Relaxed structures: MnFe2Pt8

Films of MnFe2Pt8 were cut with (001) or (100) faces. Each has the bulk's composition, and bare surfaces. Indices refer to the conventional cell of the ordered crystal (C2/m). The in-plane lattice was held at the bulk's, and all atoms relaxed.

MnFe2Pt8 (C2/m), spin-polarized, relaxed in r2SCAN:
{"group": "C2/m", "cell": {"a": 13.915, "b": 3.928, "c": 6.205, "beta": 106.33}, "sites": [["Fe", "4i", 0.2254, 0.5, 0.6476], ["Mn", "2a", 0, 0, 0], ["Pt", "4i", 0.0467, 0.5, 0.7245], ["Pt", "4i", 0.0997, 0, 0.457], ["Pt", "4i", 0.1414, 0.5, 0.1955], ["Pt", "4i", 0.1812, 0, 0.9183]]}

MnFe2Pt8 (C2/m), spin-polarized, relaxed in PBEsol:
{"group": "C2/m", "cell": {"a": 13.847, "b": 3.87, "c": 6.119, "beta": 105.84}, "sites": [["Fe", "4i", 0.2257, 0.5, 0.6417], ["Mn", "2a", 0, 0, 0], ["Pt", "4i", 0.0465, 0.5, 0.7278], ["Pt", "4i", 0.0982, 0, 0.4536], ["Pt", "4i", 0.1405, 0.5, 0.1928], ["Pt", "4i", 0.1815, 0, 0.9158]]}

The (001) surface of MnFe2Pt8 (C2/m), 11.8 Å film, spin-polarized, relaxed in r2SCAN:
22
Lattice="3.9287 0 0 -1.9643 6.9572 0 0 0 24.2283" pbc="T T F"
Pt 1.964 4.824 6.618
Fe 1.964 2.1 7.217
Pt 0 6.4 7.481
Pt 0 3.621 7.901
Pt 0 0.991 8.546
Mn 1.964 5.331 9.158
Pt 1.964 2.647 9.669
Pt 1.964 0.003 10.302
Pt 0 4.2 10.776
Fe 0 1.573 11.222
Pt 1.964 5.902 11.843
Pt 1.964 2.977 12.385
Fe 1.964 0.349 13.006
Pt 0 4.678 13.452
Pt 0 1.918 13.926
Pt 1.964 6.232 14.559
Mn 1.964 3.548 15.071
Pt 1.964 0.93 15.683
Pt 0 5.258 16.327
Pt 0 2.478 16.747
Fe 1.964 6.779 17.011
Pt 1.964 4.055 17.611

The (001) surface of MnFe2Pt8 (C2/m), 11.8 Å film, spin-polarized, relaxed in PBEsol:
22
Lattice="3.8701 0 0 -1.9351 6.9236 0 0 0 24.2283" pbc="T T F"
Pt 1.935 4.737 6.662
Fe 1.935 2.046 7.242
Pt 0 6.31 7.544
Pt 0 3.565 7.968
Pt 0 0.942 8.579
Mn 1.935 5.269 9.178
Pt 1.935 2.594 9.706
Pt 0 6.891 10.307
Pt 0 4.169 10.773
Fe 0 1.537 11.263
Pt 1.935 5.854 11.831
Pt 1.935 2.982 12.397
Fe 1.935 0.375 12.966
Pt 0 4.667 13.455
Pt 0 1.945 13.922
Pt 1.935 6.242 14.522
Mn 1.935 3.567 15.05
Pt 1.935 0.971 15.649
Pt 0 5.271 16.261
Pt 0 2.526 16.684
Fe 1.935 6.79 16.986
Pt 1.935 4.099 17.566

The (100) surface of MnFe2Pt8 (C2/m), 13.3 Å film, spin-polarized, relaxed in r2SCAN:
22
Lattice="3.9287 0 0 0 6.2049 0 0 0 25.6755" pbc="T T F"
Fe 0 5.064 6.75
Pt 1.964 0.626 7.127
Pt 0 2.475 7.544
Pt 1.964 4.295 8.156
Pt 0 0.016 8.938
Mn 1.964 1.908 9.447
Pt 0 3.772 10.113
Pt 1.964 5.661 10.853
Pt 0 1.245 11.404
Pt 1.964 3.105 11.905
Fe 0 4.959 12.495
Fe 1.964 0.789 13.18
Pt 0 2.643 13.77
Pt 1.964 4.504 14.271
Pt 0 0.088 14.823
Pt 1.964 1.977 15.562
Mn 0 3.84 16.229
Pt 1.964 5.732 16.738
Pt 0 1.454 17.519
Pt 1.964 3.273 18.131
Pt 0 5.123 18.549
Fe 1.964 0.685 18.926

The (100) surface of MnFe2Pt8 (C2/m), 13.3 Å film, spin-polarized, relaxed in PBEsol:
22
Lattice="3.8701 0 0 0 6.1193 0 0 0 25.6755" pbc="T T F"
Fe 0 4.979 6.755
Pt 1.935 0.631 7.147
Pt 0 2.46 7.571
Pt 1.935 4.253 8.177
Pt 0 0.057 8.948
Mn 1.935 1.9 9.463
Pt 0 3.716 10.112
Pt 1.935 5.606 10.836
Pt 0 1.248 11.394
Pt 1.935 3.089 11.914
Fe 0 4.926 12.503
Fe 1.935 0.743 13.173
Pt 0 2.58 13.761
Pt 1.935 4.421 14.281
Pt 0 0.063 14.839
Pt 1.935 1.953 15.563
Mn 0 3.77 16.213
Pt 1.935 5.612 16.727
Pt 0 1.416 17.498
Pt 1.935 3.209 18.105
Pt 0 5.038 18.528
Fe 1.935 0.69 18.921
